Relaxed structures: V4Pd

In V4Pd, a fraction x of the Pd atoms was replaced by Ni. Every composition used one cell of 10 atoms with 2 of these sites, and the atoms and the lattice relaxed.

V4Pd (Fmmm), relaxed in r2SCAN:
{"group": "Fmmm", "cell": {"a": 4.237, "b": 4.242, "c": 15.105}, "sites": [["Pd", "4a", 0, 0, 0], ["V", "8i", 0, 0, 0.2014], ["V", "8i", 0, 0, 0.3917]]}

V4Pd (Fmmm), relaxed in PBEsol:
{"group": "Fmmm", "cell": {"a": 4.211, "b": 4.213, "c": 14.992}, "sites": [["Pd", "4a", 0, 0, 0], ["V", "8i", 0, 0, 0.2015], ["V", "8i", 0, 0, 0.3918]]}

V4Pd (Fmmm), relaxed in r2SCAN+rVV10:
{"group": "Fmmm", "cell": {"a": 4.226, "b": 4.23, "c": 15.055}, "sites": [["Pd", "4a", 0, 0, 0], ["V", "8i", 0, 0, 0.2014], ["V", "8i", 0, 0, 0.3919]]}

V4Pd (Fmmm), relaxed in HSE03:
{"group": "Fmmm", "cell": {"a": 4.216, "b": 4.222, "c": 15.085}, "sites": [["Pd", "4a", 0, 0, 0], ["V", "8i", 0, 0, 0.2013], ["V", "8i", 0, 0, 0.3903]]}

V4Pd (Fmmm), relaxed in HSE06:
{"group": "Fmmm", "cell": {"a": 4.212, "b": 4.216, "c": 15.084}, "sites": [["Pd", "4a", 0, 0, 0], ["V", "8i", 0, 0, 0.2014], ["V", "8i", 0, 0, 0.3901]]}

V8NiPd (Cmmm), relaxed in PBEsol:
{"group": "Cmmm", "cell": {"a": 4.197, "b": 14.636, "c": 4.2}, "sites": [["Ni", "2a", 0, 0, 0], ["Pd", "2c", 0, 0.5, 0.5], ["V", "4i", 0, 0.1999, 0], ["V", "4i", 0, 0.3964, 0], ["V", "4j", 0, 0.1036, 0.5], ["V", "4j", 0, 0.299, 0.5]]}

V8NiPd (Cmmm), relaxed in r2SCAN+rVV10:
{"group": "Cmmm", "cell": {"a": 4.216, "b": 14.707, "c": 4.208}, "sites": [["Ni", "2a", 0, 0, 0], ["Pd", "2c", 0, 0.5, 0.5], ["V", "4i", 0, 0.1998, 0], ["V", "4i", 0, 0.3965, 0], ["V", "4j", 0, 0.1034, 0.5], ["V", "4j", 0, 0.299, 0.5]]}

V8NiPd (Cmmm), relaxed in HSE03:
{"group": "Cmmm", "cell": {"a": 4.21, "b": 14.764, "c": 4.186}, "sites": [["Ni", "2a", 0, 0, 0], ["Pd", "2c", 0, 0.5, 0.5], ["V", "4i", 0, 0.2, 0], ["V", "4i", 0, 0.3949, 0], ["V", "4j", 0, 0.1049, 0.5], ["V", "4j", 0, 0.2991, 0.5]]}

V8NiPd (Cmmm), relaxed in HSE06:
{"group": "Cmmm", "cell": {"a": 4.204, "b": 14.778, "c": 4.179}, "sites": [["Ni", "2a", 0, 0, 0], ["Pd", "2c", 0, 0.5, 0.5], ["V", "4i", 0, 0.2001, 0], ["V", "4i", 0, 0.3947, 0], ["V", "4j", 0, 0.1051, 0.5], ["V", "4j", 0, 0.299, 0.5]]}

V4Ni (Fmmm), relaxed in r2SCAN:
{"group": "Fmmm", "cell": {"a": 4.188, "b": 4.195, "c": 14.418}, "sites": [["Ni", "4a", 0, 0, 0], ["V", "8i", 0, 0, 0.1994], ["V", "8i", 0, 0, 0.4013]]}

V4Ni (Fmmm), relaxed in PBEsol:
{"group": "Fmmm", "cell": {"a": 4.167, "b": 4.172, "c": 14.303}, "sites": [["Ni", "4a", 0, 0, 0], ["V", "8i", 0, 0, 0.1995], ["V", "8i", 0, 0, 0.4013]]}

V4Ni (Fmmm), relaxed in r2SCAN+rVV10:
{"group": "Fmmm", "cell": {"a": 4.177, "b": 4.185, "c": 14.376}, "sites": [["Ni", "4a", 0, 0, 0], ["V", "8i", 0, 0, 0.1994], ["V", "8i", 0, 0, 0.4014]]}
